Computed properties of In4S (P-421c)

The starting structure is that of Pd4Se (P-42_1c), with Se replaced by S and Pd replaced by In.

GPAW relaxed the cell in PBEsol, with GPAW's PBE PAW data sets, plane waves to 550 eV, Gaussian smearing of 0.1 eV.

Computing times, on virtual CPUs of a shared server
Method | k-points | One run
PBEsol (GPAW) | 5×5×5 | 2.3 min on 2 CPUs
r2SCAN (VASP) | 5×5×5 | not given
One run is the wall time to compute the 10-atom cell from scratch, at fixed geometry with those k-points, plus any analysis of its bands, orbitals and charges, which differs between methods.

A machine-learned potential finds that this structure, once disturbed, distorts and gains at least 42 meV per atom. The density of states is a broadened average over interpolated bands, and can be 20% or more from the value at the Fermi level itself. The formation energy's elemental references include the S8 molecule.

data_In4S
_symmetry_space_group_name_H-M 'P-421c'
_symmetry_Int_Tables_number 114
_cell_length_a 6.126
_cell_length_b 6.126
_cell_length_c 6.497
_cell_angle_alpha 90
_cell_angle_beta 90
_cell_angle_gamma 90
loop_
_atom_site_label
_atom_site_fract_x
_atom_site_fract_y
_atom_site_fract_z
S1 0 0 0
In1 0.3797 0.227 0.147

Property | PBEsol
Formation energy (eV/atom) | −0.069
Volume per atom (Å³) | 24.38
Density of states at E_F (states/eV per atom) | 0.41

It has no band gap in PBEsol, and the states at the Fermi level are mainly In p, In s and S p. The machine-learned potential PET-MAD-S 1.6 has no result, as it relaxes the parent to another structure.